Relaxed structures: TiGe

In TiGe, every Ge atom was replaced by Al, Si or Sn. Each began in the structure of TiGe, and the atoms and the lattice relaxed within its symmetry.

TiGe (P63/mmc), relaxed in r2SCAN (our DFT code):
{"group": "P6_3/mmc", "cell": {"a": 3.604, "c": 6.369}, "sites": [["Ge", "2d", "1/3", "2/3", 0.75], ["Ti", "2a", 0, 0, 0]]}

TiGe (P63/mmc), relaxed in TM (VASP):
{"group": "P6_3/mmc", "cell": {"a": 3.54, "c": 6.463}, "sites": [["Ge", "2d", "1/3", "2/3", 0.75], ["Ti", "2a", 0, 0, 0]]}

TiGe (P63/mmc), relaxed in HSE06 (our DFT code):
{"group": "P6_3/mmc", "cell": {"a": 3.584, "c": 6.366}, "sites": [["Ge", "2d", "1/3", "2/3", 0.75], ["Ti", "2a", 0, 0, 0]]}

TiGe (P63/mmc), relaxed in HISS (our DFT code):
{"group": "P6_3/mmc", "cell": {"a": 3.593, "c": 6.297}, "sites": [["Ge", "2d", "1/3", "2/3", 0.75], ["Ti", "2a", 0, 0, 0]]}

TiGe (P63/mmc), relaxed in vdW-DF-C09 (SIESTA):
{"group": "P6_3/mmc", "cell": {"a": 3.563, "c": 6.43}, "sites": [["Ge", "2d", "1/3", "2/3", 0.75], ["Ti", "2a", 0, 0, 0]]}

TiSi (P63/mmc), relaxed in r2SCAN (our DFT code):
{"group": "P6_3/mmc", "cell": {"a": 2.876, "c": 8.287}, "sites": [["Si", "2d", "1/3", "2/3", 0.75], ["Ti", "2a", 0, 0, 0]]}

TiSi (P63/mmc), relaxed in PBEsol (our DFT code):
{"group": "P6_3/mmc", "cell": {"a": 2.855, "c": 8.266}, "sites": [["Si", "2d", "1/3", "2/3", 0.75], ["Ti", "2a", 0, 0, 0]]}

TiSi (P63/mmc), relaxed in TM (VASP):
{"group": "P6_3/mmc", "cell": {"a": 2.857, "c": 8.283}, "sites": [["Si", "2d", "1/3", "2/3", 0.75], ["Ti", "2a", 0, 0, 0]]}

TiSi (P63/mmc), relaxed in HSE06 (our DFT code):
{"group": "P6_3/mmc", "cell": {"a": 2.857, "c": 8.298}, "sites": [["Si", "2d", "1/3", "2/3", 0.75], ["Ti", "2a", 0, 0, 0]]}

TiSi (P63/mmc), relaxed in HISS (our DFT code):
{"group": "P6_3/mmc", "cell": {"a": 2.844, "c": 8.262}, "sites": [["Si", "2d", "1/3", "2/3", 0.75], ["Ti", "2a", 0, 0, 0]]}

TiSi (P63/mmc), relaxed in vdW-DF-C09 (SIESTA):
{"group": "P6_3/mmc", "cell": {"a": 2.865, "c": 8.321}, "sites": [["Si", "2d", "1/3", "2/3", 0.75], ["Ti", "2a", 0, 0, 0]]}

TiSn (P63/mmc), relaxed in r2SCAN (our DFT code):
{"group": "P6_3/mmc", "cell": {"a": 3.916, "c": 6.696}, "sites": [["Sn", "2d", "1/3", "2/3", 0.75], ["Ti", "2a", 0, 0, 0]]}

TiSn (P63/mmc), relaxed in PBEsol (our DFT code):
{"group": "P6_3/mmc", "cell": {"a": 3.823, "c": 6.777}, "sites": [["Sn", "2d", "1/3", "2/3", 0.75], ["Ti", "2a", 0, 0, 0]]}

TiSn (P63/mmc), relaxed in AM05 (VASP):
{"group": "P6_3/mmc", "cell": {"a": 3.775, "c": 6.914}, "sites": [["Sn", "2d", "1/3", "2/3", 0.75], ["Ti", "2a", 0, 0, 0]]}

TiSn (P63/mmc), relaxed in TM (VASP):
{"group": "P6_3/mmc", "cell": {"a": 3.79, "c": 6.904}, "sites": [["Sn", "2d", "1/3", "2/3", 0.75], ["Ti", "2a", 0, 0, 0]]}

TiSn (P63/mmc), relaxed in HSE06 (our DFT code):
{"group": "P6_3/mmc", "cell": {"a": 3.91, "c": 6.644}, "sites": [["Sn", "2d", "1/3", "2/3", 0.75], ["Ti", "2a", 0, 0, 0]]}

TiSn (P63/mmc), relaxed in HISS (our DFT code):
{"group": "P6_3/mmc", "cell": {"a": 3.906, "c": 6.628}, "sites": [["Sn", "2d", "1/3", "2/3", 0.75], ["Ti", "2a", 0, 0, 0]]}

TiSn (P63/mmc), relaxed in vdW-DF-C09 (SIESTA):
{"group": "P6_3/mmc", "cell": {"a": 3.87, "c": 6.75}, "sites": [["Sn", "2d", "1/3", "2/3", 0.75], ["Ti", "2a", 0, 0, 0]]}

TiSn (P63/mmc), held on the lattice of TiGe, relaxed in r2SCAN (our DFT code):
{"group": "P6_3/mmc", "cell": {"a": 3.603, "c": 6.37}, "sites": [["Sn", "2d", "1/3", "2/3", 0.75], ["Ti", "2a", 0, 0, 0]]}

TiSn (P63/mmc), held on the lattice of TiGe, relaxed in PBEsol (our DFT code):
{"group": "P6_3/mmc", "cell": {"a": 3.536, "c": 6.419}, "sites": [["Sn", "2d", "1/3", "2/3", 0.75], ["Ti", "2a", 0, 0, 0]]}

TiSn (P63/mmc), held on the lattice of TiGe, relaxed in TM (VASP):
{"group": "P6_3/mmc", "cell": {"a": 3.54, "c": 6.461}, "sites": [["Sn", "2d", "1/3", "2/3", 0.75], ["Ti", "2a", 0, 0, 0]]}

TiSn (P63/mmc), held on the lattice of TiGe, relaxed in HSE06 (our DFT code):
{"group": "P6_3/mmc", "cell": {"a": 3.584, "c": 6.366}, "sites": [["Sn", "2d", "1/3", "2/3", 0.75], ["Ti", "2a", 0, 0, 0]]}

TiSn (P63/mmc), held on the lattice of TiGe, relaxed in HISS (our DFT code):
{"group": "P6_3/mmc", "cell": {"a": 3.593, "c": 6.297}, "sites": [["Sn", "2d", "1/3", "2/3", 0.75], ["Ti", "2a", 0, 0, 0]]}

TiSn (P63/mmc), held on the lattice of TiGe, relaxed in vdW-DF-C09 (SIESTA):
{"group": "P6_3/mmc", "cell": {"a": 3.563, "c": 6.43}, "sites": [["Sn", "2d", "1/3", "2/3", 0.75], ["Ti", "2a", 0, 0, 0]]}
